Orthorhombic Mg6SnS4Te3 from first principles

This crystal was built from Pb6SnS4Te3 (Immm; itself made from PbS by substitution) by replacing Pb by Ge, then replacing Ge by Mg.

VASP relaxed the cell in PBEsol, with PBE PAW potentials (Mg, S, Sn_d, Te), a 500 eV cutoff, Gaussian smearing of 0.1 eV. A copy was also relaxed with the machine-learned potential PET-OMat-S.

Computing times, on virtual CPUs of a shared server
Method | k-points | One run
PBEsol (VASP) | 8×8×8 | 5.3 min on 4 CPUs
PET-OMat-S | n/a | under 1 s on 1 CPU
One run is the wall time to compute the 14-atom cell from scratch, at fixed geometry with those k-points, plus any analysis of its bands, orbitals and charges, which differs between methods.

A machine-learned potential finds that this structure, once disturbed, distorts and gains at least 15 meV per atom. The formation energy's elemental references include the S8 molecule.

Property | Method and value
Formation energy (eV/atom) | PBEsol gives −0.989, PET-OMat-S gives −0.954
Volume per atom (Å³) | PBEsol gives 22.05, PET-OMat-S gives 22.80

It has no band gap in PBEsol.

At 0 K, PET-OMat-S finds it unstable, with imaginary vibration at the zone centre (down to 120i cm⁻¹).

The crystal is orthorhombic (Immm). Its primitive cell in extended XYZ format, in Å:
14
Lattice="-3.8863 0 0 0 5.7404 0 1.9432 -2.8702 -13.839" pbc="T T T"
S -1.943 0 -11.703
S 0 2.87 -9.957
S -1.943 0 -3.882
S 0 2.87 -2.136
Sn -1.943 2.87 0
Te -1.943 0 -7.915
Te 0 2.87 -5.924
Te -1.943 0 0
Mg -1.943 2.87 -11.617
Mg 0 0 -10.046
Mg -1.943 2.87 -8.169
Mg 0 0 -5.67
Mg -1.943 2.87 -3.793
Mg 0 0 -2.222

Sn has 4 S at 2.89 and 2 Te at 2.87 Å.